Monoclinic La2Ga2TeSe3 from first principles

La2Ga2TeSe3 was derived from LaGaSe2 (Pmc21) by replacing 25% of the Se by Te in an ordered pattern.

Method
Our DFT code relaxed the cell in HSE06, with our DFT code's soft PAW datasets, plane waves to 420 eV, Gaussian smearing of 0.02 eV, and energies, forces and stresses corrected to twice the k-points along each axis by r2SCAN's change. A copy was also relaxed with r2SCAN (our DFT code) and the machine-learned potential PET-OMat-S.

Computing times, on virtual CPUs of a shared AMD EPYC server
Method | k-points | One run
HSE06 (our DFT code) | 4×3×2 | 1.9 min on 1 CPU
r2SCAN (our DFT code) | 7×5×4 | 1.8 min on 1 CPU
PET-OMat-S | n/a | 1 s on 1 CPU
One run is the wall time to compute the 8-atom cell from scratch, at fixed geometry with those k-points, plus any analysis of its bands, orbitals and charges, which differs between methods. Semilocal runs correct the energies, forces and stresses of HSE06 (our DFT code) for a coarse k-mesh, and a single run's time leaves them out.

Spin-orbit coupling is left out of the properties listed below, though the crystal holds Te. The HSE06 k-mesh is coarse, which can put its gap about 0.05 eV off.

Structure
The crystal is monoclinic (Pm). Its primitive cell in POSCAR format:
La2Ga2TeSe3
1.0
4.2711 0 0
0 5.9815 0.0193
0 0.0259 8.0771
Ga Te Se La
2 1 3 2
Direct
0.5 0.4768 0.1434
0.5 0.533 0.6677
0 0.3741 0.3647
0 0.622 0.8611
0.5 0.1185 0.7235
0.5 0.8807 0.221
0 0.1244 0.9987
0 0.8704 0.508

Stability
At 0 K, HSE06 finds no imaginary vibration at the zone centre. Its HSE06 energy of mixing from LaGaSe2 and LaGaTe2 in the Pmc21 structure is +4 meV/atom.

Properties
Property | Method and value
Band gap (eV) | HSE06 gives 0.85, r2SCAN gives 0.76
Formation energy (eV/atom) | HSE06 gives −1.495, r2SCAN gives −1.511, PET-OMat-S gives −1.327
Volume per atom (Å³) | HSE06 gives 25.79, r2SCAN gives 26.08, PET-OMat-S gives 26.26
Bulk modulus (GPa) | PET-OMat-S gives 54

In HSE06 the gap is indirect. PBEsol in our DFT code disagrees on the band gap, giving 0.28 eV. Local-orbital PBEsol in the program SIESTA disagrees on the band gap, giving 0.41 eV.